Computed properties of W7Re (C2/m)

This crystal was built from W7Mo (C2/m; itself made from W by substitution) by replacing Mo by Re.

Method
Structure relaxed by r2SCAN in our DFT code. Also run on that structure: all-electron PBEsol (FLEUR). Relaxed separately: the machine-learned potential SevenNet-0 and optB88-vdW (VASP).

Computing times, on virtual CPUs of a shared Intel Xeon (Granite Rapids) server
Method | k-points | One run
r2SCAN (our DFT code) | 8×8×7 | 5.6 min on 1 CPU
r2SCAN (VASP) | 8×8×7 | not given
optB88-vdW (VASP) | 8×8×7 | not given
PBEsol (FLEUR) | 8×8×7 | not given
r2SCAN+rVV10 (our DFT code) | 8×8×7 | 3.1 min on 1 CPU
SevenNet-0 | n/a | under 1 s on 1 CPU
One run is the wall time to compute the 8-atom cell from scratch, at fixed geometry with those k-points, plus any analysis of its bands, orbitals and charges, which differs between methods.

The density of states is a broadened average over interpolated bands, and can be 20% or more from the value at the Fermi level itself.

Structure
The crystal is monoclinic (C2/m). Its primitive cell in JSON:
{"lattice_angstrom": [[-5.238, 0.0002, -0.0022], [2.3859, -4.6631, -0.0022], [0.9516, 1.5558, 5.167]], "species": ["Re", "W", "W", "W", "W", "W", "W", "W"], "fractional": [[0.0, 0.0, 0.0], [0.5, 0.5, 0.0], [0.0, 0.0, 0.5], [0.5, 0.5, 0.5], [0.4991, 0.0004, 0.7503], [0.0004, 0.4991, 0.7503], [0.5009, 0.9996, 0.2497], [0.9996, 0.5009, 0.2497]]}

Stability
At 0 K, SevenNet-0 finds no imaginary vibration in a supercell of 64 atoms.

Properties
Method | Formation energy (eV/atom) | Volume per atom (Å³) | Bulk modulus (GPa) | Density of states at E_F (states/eV per atom)
r2SCAN | 0.014 | 15.77 | n/a | 0.54
SevenNet-0 | −0.032 | 16.08 | 308 | n/a
optB88-vdW | 0.020 | 15.91 | n/a | 0.62
PBEsol | n/a | n/a | n/a | 0.61

It has no band gap in r2SCAN, and the states at the Fermi level are mainly W d.